Relaxed structures: YPt2Al3

In YPt2Al3, one Al atom in 27 was replaced by Zn or Sn. All runs used one cell of 54 atoms, in which the atoms and the lattice relaxed.

YPt2Al3 (P-3m1), relaxed in r2SCAN+SOC:
{"group": "P-3m1", "cell": {"a": 5.371, "c": 4.177}, "sites": [["Al", "3f", 0, 0.5, 0.5], ["Pt", "2d", "1/3", "2/3", 0.0005], ["Y", "1a", 0, 0, 0]]}

Zn substituting for Al in YPt2Al3 (P-3m1), 1 in 27, relaxed in r2SCAN:
{"group": "C2/m", "cell": {"a": 12.515, "b": 16.09, "c": 10.196, "beta": 113.72}, "sites": [["Al", "4e", 0.25, 0.25, 0], ["Al", "4h", 0, 0.3334, 0.5], ["Al", "4i", 0.1669, 0.5, 0.1669], ["Al", "8j", 0.0818, 0.0831, 0.3365], ["Al", "8j", 0.0831, 0.2493, 0.334], ["Al", "8j", 0.0832, 0.4162, 0.3325], ["Al", "8j", 0.1662, 0.1662, 0.167], ["Al", "8j", 0.2496, 0.4164, 0.9997], ["Pt", "4i", 0.0558, 0.5, 0.888], ["Pt", "4i", 0.1123, 0, 0.7822], ["Pt", "4i", 0.2254, 0, 0.5553], ["Pt", "8j", 0.0554, 0.1663, 0.8887], ["Pt", "8j", 0.1114, 0.3332, 0.7773], ["Pt", "8j", 0.2219, 0.3335, 0.5556], ["Y", "2a", 0, 0, 0], ["Y", "4g", 0, 0.3332, 0], ["Y", "4i", 0.1669, 0.5, 0.6666], ["Y", "8j", 0.1678, 0.1662, 0.6677], ["Zn", "2c", 0, 0, 0.5]]}

Zn substituting for Al in YPt2Al3 (P-3m1), 1 in 27, relaxed in PBEsol:
{"group": "C2/m", "cell": {"a": 12.464, "b": 16.011, "c": 10.146, "beta": 113.56}, "sites": [["Al", "4e", 0.25, 0.25, 0], ["Al", "4h", 0, 0.3335, 0.5], ["Al", "4i", 0.1667, 0.5, 0.1666], ["Al", "8j", 0.0814, 0.0832, 0.3372], ["Al", "8j", 0.0831, 0.2495, 0.3339], ["Al", "8j", 0.0832, 0.4162, 0.3325], ["Al", "8j", 0.1662, 0.1659, 0.1671], ["Al", "8j", 0.2496, 0.4164, 0.9997], ["Pt", "4i", 0.0558, 0.5, 0.888], ["Pt", "4i", 0.1124, 0, 0.782], ["Pt", "4i", 0.2253, 0, 0.5556], ["Pt", "8j", 0.0554, 0.1663, 0.8887], ["Pt", "8j", 0.1114, 0.3331, 0.7774], ["Pt", "8j", 0.2221, 0.3335, 0.5556], ["Y", "2a", 0, 0, 0], ["Y", "4g", 0, 0.3332, 0], ["Y", "4i", 0.1668, 0.5, 0.6664], ["Y", "8j", 0.1677, 0.1662, 0.6676], ["Zn", "2c", 0, 0, 0.5]]}

Zn substituting for Al in YPt2Al3 (P-3m1), 1 in 27, relaxed in r2SCAN+SOC:
{"group": "C2/m", "cell": {"a": 12.504, "b": 16.079, "c": 10.189, "beta": 113.74}, "sites": [["Al", "4e", 0.25, 0.25, 0], ["Al", "4h", 0, 0.3333, 0.5], ["Al", "4i", 0.1669, 0.5, 0.1669], ["Al", "8j", 0.0818, 0.0831, 0.3365], ["Al", "8j", 0.0831, 0.2494, 0.334], ["Al", "8j", 0.0832, 0.4162, 0.3325], ["Al", "8j", 0.1662, 0.1662, 0.167], ["Al", "8j", 0.2496, 0.4165, 0.9997], ["Pt", "4i", 0.0557, 0.5, 0.8881], ["Pt", "4i", 0.1123, 0, 0.7822], ["Pt", "4i", 0.2254, 0, 0.5553], ["Pt", "8j", 0.0554, 0.1663, 0.8887], ["Pt", "8j", 0.1114, 0.3332, 0.7773], ["Pt", "8j", 0.222, 0.3335, 0.5556], ["Y", "2a", 0, 0, 0], ["Y", "4g", 0, 0.3331, 0], ["Y", "4i", 0.1669, 0.5, 0.6666], ["Y", "8j", 0.1677, 0.1661, 0.6676], ["Zn", "2c", 0, 0, 0.5]]}

Sn substituting for Al in YPt2Al3 (P-3m1), 1 in 27, relaxed in r2SCAN:
{"group": "C2/m", "cell": {"a": 12.567, "b": 16.132, "c": 10.264, "beta": 114.15}, "sites": [["Al", "4f", 0.25, 0.25, 0.5], ["Al", "4g", 0, 0.3314, 0], ["Al", "4i", 0.1679, 0.5, 0.6683], ["Al", "8j", 0.0816, 0.4158, 0.8322], ["Al", "8j", 0.0834, 0.2494, 0.8343], ["Al", "8j", 0.0872, 0.0828, 0.8262], ["Al", "8j", 0.1673, 0.1699, 0.6654], ["Al", "8j", 0.2481, 0.416, 0.4983], ["Pt", "4i", 0.0545, 0.5, 0.3894], ["Pt", "4i", 0.113, 0, 0.2917], ["Pt", "4i", 0.2322, 0, 0.0528], ["Pt", "8j", 0.0548, 0.1669, 0.389], ["Pt", "8j", 0.1115, 0.3327, 0.2776], ["Pt", "8j", 0.2221, 0.3331, 0.0568], ["Sn", "2a", 0, 0, 0], ["Y", "2c", 0, 0, 0.5], ["Y", "4h", 0, 0.3336, 0.5], ["Y", "4i", 0.1652, 0.5, 0.1681], ["Y", "8j", 0.1661, 0.166, 0.166]]}

Sn substituting for Al in YPt2Al3 (P-3m1), 1 in 27, relaxed in PBEsol:
{"group": "C2/m", "cell": {"a": 12.518, "b": 16.046, "c": 10.216, "beta": 114.02}, "sites": [["Al", "4e", 0.25, 0.25, 0], ["Al", "4h", 0, 0.3315, 0.5], ["Al", "4i", 0.1684, 0.5, 0.1687], ["Al", "8j", 0.0814, 0.4158, 0.3321], ["Al", "8j", 0.0833, 0.2493, 0.3347], ["Al", "8j", 0.0873, 0.0827, 0.326], ["Al", "8j", 0.1671, 0.1703, 0.1655], ["Al", "8j", 0.2481, 0.4161, 0.9978], ["Pt", "4i", 0.0544, 0.5, 0.8899], ["Pt", "4i", 0.1126, 0, 0.7916], ["Pt", "4i", 0.2321, 0, 0.5524], ["Pt", "8j", 0.0549, 0.1669, 0.8891], ["Pt", "8j", 0.1115, 0.3325, 0.7774], ["Pt", "8j", 0.222, 0.3331, 0.5569], ["Sn", "2c", 0, 0, 0.5], ["Y", "2a", 0, 0, 0], ["Y", "4g", 0, 0.3336, 0], ["Y", "4i", 0.165, 0.5, 0.6681], ["Y", "8j", 0.1656, 0.1657, 0.6655]]}

Sn substituting for Al in YPt2Al3 (P-3m1), 1 in 27, relaxed in r2SCAN+SOC:
{"group": "C2/m", "cell": {"a": 12.559, "b": 16.117, "c": 10.259, "beta": 114.2}, "sites": [["Al", "4f", 0.25, 0.25, 0.5], ["Al", "4g", 0, 0.3309, 0], ["Al", "4i", 0.1683, 0.5, 0.6688], ["Al", "8j", 0.0816, 0.4157, 0.8321], ["Al", "8j", 0.0833, 0.2494, 0.8344], ["Al", "8j", 0.0871, 0.0829, 0.8262], ["Al", "8j", 0.1672, 0.1703, 0.6654], ["Al", "8j", 0.248, 0.4158, 0.4986], ["Pt", "4i", 0.0546, 0.5, 0.3896], ["Pt", "4i", 0.1126, 0, 0.2922], ["Pt", "4i", 0.2324, 0, 0.0519], ["Pt", "8j", 0.0547, 0.1667, 0.3891], ["Pt", "8j", 0.1116, 0.333, 0.2775], ["Pt", "8j", 0.2221, 0.3334, 0.057], ["Sn", "2a", 0, 0, 0], ["Y", "2c", 0, 0, 0.5], ["Y", "4h", 0, 0.3336, 0.5], ["Y", "4i", 0.165, 0.5, 0.1682], ["Y", "8j", 0.1658, 0.1659, 0.1658]]}
